Relaxed structures: Al2B3N5

One point defect at a time was put into Al2B3N5: B vacancy (site 2 of 2); N vacancy (site 1 of 3); N vacancy (site 2 of 3). The perfect cell has 30 atoms. Its lattice was held, and the atoms relaxed.

A neutral B vacancy (site 2 of 2) in Al2B3N5 (C2), 30-atom cell, spin-polarized, relaxed in PBEsol (GPAW):
29
Lattice="-4.3672 0 -4.2237 4.5073 0 -4.3639 0.0701 -5.944 -4.2938" pbc="T T T"
Al 0.68 -5.195 -9.891
B 3.241 -5.116 -9.004
B -1.245 -3.195 -8.937
N 0.14 -3.96 -8.588
B -2.96 -5.116 -8.171
B 1.525 -3.195 -8.239
N 2.647 -4.263 -7.77
N -1.809 -2.34 -7.695
Al -0.385 -1.182 -7.379
Al -0.4 -5.195 -7.284
N 1.078 -2.272 -7.142
N -3.268 -4.165 -6.942
B 2.324 -5.179 -6.476
B -2.114 -3.233 -6.406
N -0.959 -4.165 -5.869
N -0.955 -0.2 -5.939
N 3.57 -2.272 -5.81
Al 0.599 -3.114 -5.587
Al -3.842 -1.182 -5.433
N 2 -4.263 -5.181
N -2.418 -2.34 -5.116
N 2.03 -0.218 -4.911
B -1.308 -1.18 -4.737
N 0.07 -5.824 -4.294
N 0.07 -1.874 -4.294
B 1.449 -1.18 -3.85
N -1.889 -0.218 -3.676
Al -0.459 -3.114 -3.001
N 1.095 -0.2 -2.648

A neutral N vacancy (site 1 of 3) in Al2B3N5 (C2), 30-atom cell, spin-polarized, relaxed in PBEsol (GPAW):
29
Lattice="-4.3672 0 -4.2237 4.5073 0 -4.3639 0.0701 -5.944 -4.2938" pbc="T T T"
Al 0.667 -5.131 -9.81
B 3.194 -5.117 -9.04
B -1.188 -3.193 -8.913
N 0.129 -3.936 -8.491
B -3.052 -4.939 -8.206
B 1.518 -3.159 -8.169
N 2.641 -4.275 -7.786
N -1.77 -2.31 -7.696
Al -0.321 -1.157 -7.359
Al -0.683 -5.424 -7.348
N 1.27 -2.09 -7.012
N -3.29 -4.12 -6.915
B 2.287 -5.198 -6.507
B -2.112 -3.212 -6.415
B 2.458 -1.254 -6.304
N -1.008 -4.196 -5.915
N -0.962 -0.188 -5.913
N 3.537 -2.234 -5.839
Al 0.558 -3.196 -5.686
Al -3.83 -1.147 -5.485
N 1.994 -4.256 -5.185
N -2.4 -2.283 -5.075
N 2.026 -0.329 -5.102
B -1.196 -1.276 -4.872
N 0.085 -5.809 -4.304
N 0.088 -1.927 -4.339
B 1.452 -1.179 -3.888
Al -0.47 -3.121 -3.012
N 1.071 -0.205 -2.729

A neutral N vacancy (site 2 of 3) in Al2B3N5 (C2), 30-atom cell, spin-polarized, relaxed in PBEsol (GPAW):
29
Lattice="-4.3672 0 -4.2237 4.5073 0 -4.3639 0.0701 -5.944 -4.2938" pbc="T T T"
Al 0.502 -5.209 -9.928
B 3.185 -5.119 -9.075
B -1.206 -3.137 -8.963
N 0.123 -3.908 -8.615
B 1.472 -3.149 -8.233
B -2.919 -5.15 -8.15
N 2.594 -4.217 -7.864
N -1.775 -2.289 -7.709
Al -0.335 -5.175 -7.324
Al -0.471 -1.058 -7.141
N 1.134 -2.152 -7.01
N -3.224 -4.189 -6.939
B 2.331 -5.051 -6.588
B 2.31 -1.245 -6.475
B -2.102 -3.234 -6.416
N -0.945 -4.17 -5.903
N 3.478 -2.169 -5.946
Al 0.598 -3.169 -5.565
Al -3.839 -1.169 -5.443
N 2.052 -4.3 -5.187
N 1.962 -0.321 -5.172
N -2.424 -2.324 -5.097
B -1.268 -1.33 -4.594
N 0.041 -5.851 -4.273
N 0.109 -1.953 -4.23
B 1.465 -1.186 -3.9
N -1.836 -0.352 -3.466
Al -0.428 -3.213 -2.984
N 1.206 -0.198 -2.674
